Relaxed structures: Sb2Se2Te

In Sb2Se2Te, every Sb atom was replaced by Ga or Bi. Each began in the structure of Sb2Se2Te, and the atoms and the lattice relaxed within its symmetry.

Ga2Se2Te (R-3m), relaxed in rev-vdW-DF2 (VASP):
{"group": "R-3m", "cell": {"a": 3.804, "c": 28.463}, "sites": [["Ga", "6c", 0, 0, 0.4047], ["Se", "6c", 0, 0, 0.2184], ["Te", "3a", 0, 0, 0]]}

Bi2Se2Te (R-3m), relaxed in rev-vdW-DF2 (VASP):
{"group": "R-3m", "cell": {"a": 4.265, "c": 29.307}, "sites": [["Bi", "6c", 0, 0, 0.4058], ["Se", "6c", 0, 0, 0.2088], ["Te", "3a", 0, 0, 0]]}

Ga2Se2Te (R-3m), held on the lattice of Sb2Se2Te, relaxed in rev-vdW-DF2 (VASP):
{"group": "R-3m", "cell": {"a": 4.152, "c": 28.93}, "sites": [["Ga", "6c", 0, 0, 0.4009], ["Se", "6c", 0, 0, 0.2261], ["Te", "3a", 0, 0, 0]]}
